Cubic Mo3Fe2C from first principles

The starting structure is that of W3Re2C (P4132), with Re replaced by Fe, and W replaced by Mo.

Method
VASP relaxed the atoms and the lattice in PBE, with PBE PAW potentials (C, Fe_pv, Mo_pv), a 520 eV cutoff, Gaussian smearing of 0.1 eV and 4×4×4 k-points along the computed cell's own vectors. The spins are collinear and spin–orbit coupling is left out, so no moment has an orbital part. An atom's moment is the part within a sphere round it, so the atoms' moments needn't add up to the cell's. In a test, such moments on V to Ni lay typically 0.2 to 0.4 μB from measured ordered moments. In a test, a search of spin orders like the one below ended with antiparallel spins for three in four known antiferromagnets, and with parallel ones for seven in eight ferromagnets.

Computing times, on virtual CPUs of a shared Intel Xeon server
Method | k-points | Work | Runs | Total CPU time
PBE (VASP) | 4×4×4 | 1 cell of 24 atoms, relaxed | 4 | 2.2 h
A total includes any relaxation, mostly from another method's geometry, and further runs for band edges, spin states, other properties or references, whose cells and meshes can differ.

The PBE formation energy is against the pure elements, each relaxed by the same method, and has no fitted corrections. In a test on known compounds, such values lay typically 0.05 eV per atom from measured enthalpies, and over 0.18 in one case of ten. It doesn't show whether the crystal is stable against other compounds.

Results
Net spin moment of the 24-atom cell: PBE gives 16.13 μB
Formation energy: PBE gives 0.012 eV/atom
Volume: PBE gives 12.68 Å³ per atom

In PBE the state given has parallel spins, and no gap or one of under 0.1 eV. Its spins started with sizes of 3 μB on Fe. The crystal was first relaxed from a start with parallel spins, and two other patterns of signs were then tried at that geometry. The first state is the one given. The nearest other had antiparallel spins that don't cancel, with a net moment of 13.00 μB for this cell, and lay 35 meV per atom of Fe above it. An order that wasn't tried may lie lower. The relaxation kept the symmetry of the atoms and their starting spins. Any distortions of under 0.02 Å were then averaged out.

Structure
The crystal is cubic, P4132 (No. 213), with a = 6.727 Å. These and the sites are of the conventional cell, and the computed one has 24 atoms.

Element | Site | Position | Spin moment in PBE (μB)
C | 4a | 0.3750, 0.3750, 0.3750 | 0.01
Fe | 8c | 0.0696, 0.0696, 0.0696 | 2.14
Mo | 12d | 0.1250, 0.2026, 0.4526 | −0.09